Crystal record: GaBPSb (R3m)

GaBPSb was derived from GaAlPSb (R3m; itself made from AlSb by substitution) by replacing Al by B.

VASP relaxed the cell in PBEsol, with PBE PAW potentials (B, P, Ga_d, Sb), a 520 eV cutoff, Gaussian smearing of 0.1 eV. A copy was also relaxed with the machine-learned potential MACE-MPA-0.

Computing times, on virtual CPUs of a shared server
Method | k-points | One run
PBEsol (VASP) | 11×11×11 | 2 min on 1 CPU
MACE-MPA-0 | n/a | 1.1 s on 1 CPU
One run is the wall time to compute the 4-atom cell from scratch, at fixed geometry with those k-points, plus any analysis of its bands, orbitals and charges, which differs between methods.

An atom moved by 0.9 Å as the cell relaxed, so its bonds may not be those that it was built with. The cell's proportions changed by 58% as it relaxed. A machine-learned potential finds that this structure, once disturbed, distorts and gains at least 29 meV per atom. The density of states is a broadened average over interpolated bands, and can be 20% or more from the value at the Fermi level itself. The formation energy's elemental references include orthorhombic P. The Fermi velocity is from interpolated bands, which at times puts it 10 to 20% too low.

The crystal is trigonal (R3m). Its primitive cell in extended XYZ format, in Å:
4
Lattice="3.1673 0 0 -1.5837 -2.743 0 0 1.8286 -8.218" pbc="T T T"
B 0 -1.829 -3.897
P 0 0 -3.352
Ga 0 0 -0.834
Sb 1.584 0.914 -6.299

At 0 K, local-orbital PBE in the program SIESTA finds no imaginary vibration at the zone centre, though MACE-MPA-0 finds a vibration that is very soft or unstable.

Formation energy (eV/atom): PBEsol gives 0.020, MACE-MPA-0 gives 0.006
Volume per atom (Å³): PBEsol gives 17.85, MACE-MPA-0 gives 19.06
Bulk modulus (GPa): MACE-MPA-0 gives 53
Density of states at E_F (states/eV per atom): PBEsol gives 0.32
Highest phonon at Γ (cm⁻¹): MACE-MPA-0 gives 588
Mean Fermi velocity (10⁵ m/s): PBEsol gives 10.2

It has no band gap in PBEsol. Local-orbital PBE in the program SIESTA disagrees on the highest TO phonon at Γ, giving 821 cm⁻¹.